Relaxed structures: LaLiSTe

Biaxial strain was applied to LaLiSTe in the (10-10) plane. Positive strain is tensile. Indices refer to the conventional cell of the ordered crystal (R-3m). The atoms and the rest of the lattice relaxed, so that the only stress is the imposed one.

LaLiSTe (R-3m), relaxed in HSE06 (our DFT code):
{"group": "R-3m", "cell": {"a": 4.702, "c": 34.615}, "sites": [["La", "6c", 0, 0, 0.1137], ["Li", "6c", 0, 0, 0.3049], ["S", "6c", 0, 0, 0.1975], ["Te", "6c", 0, 0, 0.3861]]}

LaLiSTe (R-3m), relaxed in BEEF-vdW (VASP):
{"group": "R-3m", "cell": {"a": 4.723, "c": 35.035}, "sites": [["La", "6c", 0, 0, 0.1137], ["Li", "6c", 0, 0, 0.3056], ["S", "6c", 0, 0, 0.1975], ["Te", "6c", 0, 0, 0.3858]]}

LaLiSTe (R-3m), relaxed in r2SCAN+SOC (our DFT code):
{"group": "R-3m", "cell": {"a": 4.715, "c": 34.807}, "sites": [["La", "6c", 0, 0, 0.1137], ["Li", "6c", 0, 0, 0.3051], ["S", "6c", 0, 0, 0.1974], ["Te", "6c", 0, 0, 0.3862]]}

LaLiSTe (R-3m), relaxed in HSE12s (our DFT code):
{"group": "R-3m", "cell": {"a": 4.706, "c": 34.644}, "sites": [["La", "6c", 0, 0, 0.1137], ["Li", "6c", 0, 0, 0.305], ["S", "6c", 0, 0, 0.1975], ["Te", "6c", 0, 0, 0.3861]]}

LaLiSTe (R-3m), -0.75% biaxial strain in the (10-10) plane, relaxed in HSE06 (our DFT code):
{"group": "C2/m", "cell": {"a": 8.201, "b": 4.667, "c": 11.777, "beta": 103.49}, "sites": [["La", "4i", 0.1133, 0, 0.3406], ["Li", "4i", 0.1945, 0.5, 0.0859], ["S", "4i", 0.1959, 0, 0.5931], ["Te", "4i", 0.1135, 0.5, 0.8422]]}

LaLiSTe (R-3m), -0.75% biaxial strain in the (10-10) plane, relaxed in PBEsol (our DFT code):
{"group": "C2/m", "cell": {"a": 8.134, "b": 4.628, "c": 11.587, "beta": 103.56}, "sites": [["La", "4i", 0.1133, 0, 0.3403], ["Li", "4i", 0.195, 0.5, 0.0878], ["S", "4i", 0.196, 0, 0.5936], ["Te", "4i", 0.1131, 0.5, 0.8408]]}

LaLiSTe (R-3m), -0.75% biaxial strain in the (10-10) plane, relaxed in r2SCAN (our DFT code):
{"group": "C2/m", "cell": {"a": 8.223, "b": 4.679, "c": 11.841, "beta": 103.45}, "sites": [["La", "4i", 0.1133, 0, 0.3407], ["Li", "4i", 0.1943, 0.5, 0.0853], ["S", "4i", 0.1959, 0, 0.5929], ["Te", "4i", 0.1133, 0.5, 0.8418]]}

LaLiSTe (R-3m), -0.75% biaxial strain in the (10-10) plane, relaxed in r2SCAN+SOC (our DFT code):
{"group": "C2/m", "cell": {"a": 8.224, "b": 4.68, "c": 11.839, "beta": 103.45}, "sites": [["La", "4i", 0.1133, 0, 0.3407], ["Li", "4i", 0.1943, 0.5, 0.0854], ["S", "4i", 0.1959, 0, 0.5929], ["Te", "4i", 0.1133, 0.5, 0.8418]]}

LaLiSTe (R-3m), -0.75% biaxial strain in the (10-10) plane, relaxed in HSE12s (our DFT code):
{"group": "C2/m", "cell": {"a": 8.208, "b": 4.671, "c": 11.787, "beta": 103.49}, "sites": [["La", "4i", 0.1133, 0, 0.3408], ["Li", "4i", 0.1944, 0.5, 0.0857], ["S", "4i", 0.1959, 0, 0.5932], ["Te", "4i", 0.1135, 0.5, 0.8422]]}

LaLiSTe (R-3m), +0.75% biaxial strain in the (10-10) plane, relaxed in HSE06 (our DFT code):
{"group": "C2/m", "cell": {"a": 8.088, "b": 4.737, "c": 11.931, "beta": 102.99}, "sites": [["La", "4i", 0.1141, 0, 0.3415], ["Li", "4i", 0.1957, 0.5, 0.0846], ["S", "4i", 0.1992, 0, 0.592], ["Te", "4i", 0.1143, 0.5, 0.8412]]}

LaLiSTe (R-3m), +0.75% biaxial strain in the (10-10) plane, relaxed in PBEsol (our DFT code):
{"group": "C2/m", "cell": {"a": 8.021, "b": 4.698, "c": 11.741, "beta": 103.13}, "sites": [["La", "4i", 0.1139, 0, 0.3413], ["Li", "4i", 0.1964, 0.5, 0.0862], ["S", "4i", 0.1993, 0, 0.5924], ["Te", "4i", 0.1137, 0.5, 0.8398]]}

LaLiSTe (R-3m), +0.75% biaxial strain in the (10-10) plane, relaxed in r2SCAN (our DFT code):
{"group": "C2/m", "cell": {"a": 8.11, "b": 4.75, "c": 11.996, "beta": 102.96}, "sites": [["La", "4i", 0.1141, 0, 0.3416], ["Li", "4i", 0.1955, 0.5, 0.0841], ["S", "4i", 0.1991, 0, 0.5918], ["Te", "4i", 0.1142, 0.5, 0.8408]]}

LaLiSTe (R-3m), +0.75% biaxial strain in the (10-10) plane, relaxed in r2SCAN+SOC (our DFT code):
{"group": "C2/m", "cell": {"a": 8.11, "b": 4.75, "c": 11.994, "beta": 102.96}, "sites": [["La", "4i", 0.1141, 0, 0.3416], ["Li", "4i", 0.1956, 0.5, 0.0842], ["S", "4i", 0.1991, 0, 0.5918], ["Te", "4i", 0.1142, 0.5, 0.8409]]}

LaLiSTe (R-3m), +0.75% biaxial strain in the (10-10) plane, relaxed in HSE12s (our DFT code):
{"group": "C2/m", "cell": {"a": 8.095, "b": 4.741, "c": 11.94, "beta": 102.98}, "sites": [["La", "4i", 0.1142, 0, 0.3417], ["Li", "4i", 0.1956, 0.5, 0.0844], ["S", "4i", 0.1992, 0, 0.5921], ["Te", "4i", 0.1143, 0.5, 0.8412]]}

LaLiSTe (R-3m), +1.5% biaxial strain in the (10-10) plane, relaxed in HSE06 (our DFT code):
{"group": "C2/m", "cell": {"a": 8.033, "b": 4.773, "c": 12.008, "beta": 102.74}, "sites": [["La", "4i", 0.1145, 0, 0.342], ["Li", "4i", 0.1964, 0.5, 0.0841], ["S", "4i", 0.2008, 0, 0.5915], ["Te", "4i", 0.1147, 0.5, 0.8408]]}

LaLiSTe (R-3m), +1.5% biaxial strain in the (10-10) plane, relaxed in PBEsol (our DFT code):
{"group": "C2/m", "cell": {"a": 7.965, "b": 4.733, "c": 11.819, "beta": 102.92}, "sites": [["La", "4i", 0.1142, 0, 0.3418], ["Li", "4i", 0.1972, 0.5, 0.0855], ["S", "4i", 0.2011, 0, 0.5918], ["Te", "4i", 0.114, 0.5, 0.8393]]}

LaLiSTe (R-3m), +1.5% biaxial strain in the (10-10) plane, relaxed in r2SCAN (our DFT code):
{"group": "C2/m", "cell": {"a": 8.055, "b": 4.786, "c": 12.073, "beta": 102.71}, "sites": [["La", "4i", 0.1146, 0, 0.3421], ["Li", "4i", 0.1963, 0.5, 0.0837], ["S", "4i", 0.2007, 0, 0.5913], ["Te", "4i", 0.1147, 0.5, 0.8404]]}

LaLiSTe (R-3m), +1.5% biaxial strain in the (10-10) plane, relaxed in BEEF-vdW (VASP):
{"group": "C2/m", "cell": {"a": 8.066, "b": 4.794, "c": 12.145, "beta": 102.61}, "sites": [["La", "4i", 0.1149, 0, 0.3418], ["Li", "4i", 0.1966, 0.5, 0.0827], ["S", "4i", 0.2006, 0, 0.5916], ["Te", "4i", 0.1148, 0.5, 0.8418]]}

LaLiSTe (R-3m), +1.5% biaxial strain in the (10-10) plane, relaxed in r2SCAN+SOC (our DFT code):
{"group": "C2/m", "cell": {"a": 8.055, "b": 4.786, "c": 12.072, "beta": 102.72}, "sites": [["La", "4i", 0.1146, 0, 0.3421], ["Li", "4i", 0.1963, 0.5, 0.0838], ["S", "4i", 0.2007, 0, 0.5913], ["Te", "4i", 0.1147, 0.5, 0.8404]]}

LaLiSTe (R-3m), +1.5% biaxial strain in the (10-10) plane, relaxed in HSE12s (our DFT code):
{"group": "C2/m", "cell": {"a": 8.041, "b": 4.777, "c": 12.017, "beta": 102.73}, "sites": [["La", "4i", 0.1146, 0, 0.3422], ["Li", "4i", 0.1963, 0.5, 0.0839], ["S", "4i", 0.2008, 0, 0.5915], ["Te", "4i", 0.1147, 0.5, 0.8408]]}

LaLiSTe (R-3m), +1.5% biaxial strain in the (10-10) plane, other dimensions held, relaxed in HSE06 (our DFT code):
{"group": "C2/m", "cell": {"a": 8.144, "b": 4.773, "c": 12.023, "beta": 103.05}, "sites": [["La", "4i", 0.1144, 0, 0.3428], ["Li", "4i", 0.1954, 0.5, 0.0846], ["S", "4i", 0.1991, 0, 0.5919], ["Te", "4i", 0.1142, 0.5, 0.84]]}

LaLiSTe (R-3m), +1.5% biaxial strain in the (10-10) plane, other dimensions held, relaxed in PBEsol (our DFT code):
{"group": "C2/m", "cell": {"a": 8.077, "b": 4.733, "c": 11.83, "beta": 103.16}, "sites": [["La", "4i", 0.1143, 0, 0.3426], ["Li", "4i", 0.1962, 0.5, 0.0861], ["S", "4i", 0.1993, 0, 0.5923], ["Te", "4i", 0.1135, 0.5, 0.8384]]}

LaLiSTe (R-3m), +1.5% biaxial strain in the (10-10) plane, other dimensions held, relaxed in r2SCAN (our DFT code):
{"group": "C2/m", "cell": {"a": 8.166, "b": 4.786, "c": 12.088, "beta": 103.01}, "sites": [["La", "4i", 0.1145, 0, 0.3429], ["Li", "4i", 0.1953, 0.5, 0.0842], ["S", "4i", 0.199, 0, 0.5917], ["Te", "4i", 0.1141, 0.5, 0.8396]]}

LaLiSTe (R-3m), +1.5% biaxial strain in the (10-10) plane, other dimensions held, relaxed in r2SCAN+SOC (our DFT code):
{"group": "C2/m", "cell": {"a": 8.167, "b": 4.786, "c": 12.086, "beta": 103.02}, "sites": [["La", "4i", 0.1145, 0, 0.3429], ["Li", "4i", 0.1953, 0.5, 0.0843], ["S", "4i", 0.199, 0, 0.5917], ["Te", "4i", 0.1141, 0.5, 0.8396]]}

LaLiSTe (R-3m), +1.5% biaxial strain in the (10-10) plane, other dimensions held, relaxed in HSE12s (our DFT code):
{"group": "C2/m", "cell": {"a": 8.151, "b": 4.777, "c": 12.032, "beta": 103.05}, "sites": [["La", "4i", 0.1145, 0, 0.343], ["Li", "4i", 0.1953, 0.5, 0.0844], ["S", "4i", 0.1991, 0, 0.5919], ["Te", "4i", 0.1142, 0.5, 0.8399]]}
